Relaxed structures: TaRuIrCo

A uniaxial stress strained TaRuIrCo along [010]. Positive strain is tensile. Indices refer to the conventional cell of the ordered crystal (Pmmm). On the tetragonal axes of the simpler crystal in which Co and Ru aren't told apart, [010] is of the type <001>. The atoms and the rest of the lattice relaxed, so that the only stress is the imposed one.

TaRuIrCo (Pmmm), +1.2% uniaxial strain along [010], relaxed in PBE (VASP):
{"group": "Pmmm", "cell": {"a": 3.779, "b": 3.862, "c": 3.867}, "sites": [["Co", "1g", 0, 0.5, 0.5], ["Ir", "1f", 0.5, 0.5, 0], ["Ru", "1d", 0.5, 0, 0.5], ["Ta", "1a", 0, 0, 0]]}

TaRuIrCo (Pmmm), +2.4% uniaxial strain along [010], relaxed in PBE (VASP):
{"group": "Pmmm", "cell": {"a": 3.759, "b": 3.855, "c": 3.913}, "sites": [["Co", "1g", 0, 0.5, 0.5], ["Ir", "1f", 0.5, 0.5, 0], ["Ru", "1d", 0.5, 0, 0.5], ["Ta", "1a", 0, 0, 0]]}

TaRuIrCo (Pmmm), +3.6% uniaxial strain along [010], relaxed in PBE (VASP):
{"group": "Pmmm", "cell": {"a": 3.739, "b": 3.85, "c": 3.958}, "sites": [["Co", "1g", 0, 0.5, 0.5], ["Ir", "1f", 0.5, 0.5, 0], ["Ru", "1d", 0.5, 0, 0.5], ["Ta", "1a", 0, 0, 0]]}

TaRuIrCo (Pmmm), +3.6% uniaxial strain along [010], other dimensions held, relaxed in PBE (VASP):
{"group": "Pmmm", "cell": {"a": 3.798, "b": 3.871, "c": 3.958}, "sites": [["Co", "1g", 0, 0.5, 0.5], ["Ir", "1f", 0.5, 0.5, 0], ["Ru", "1d", 0.5, 0, 0.5], ["Ta", "1a", 0, 0, 0]]}
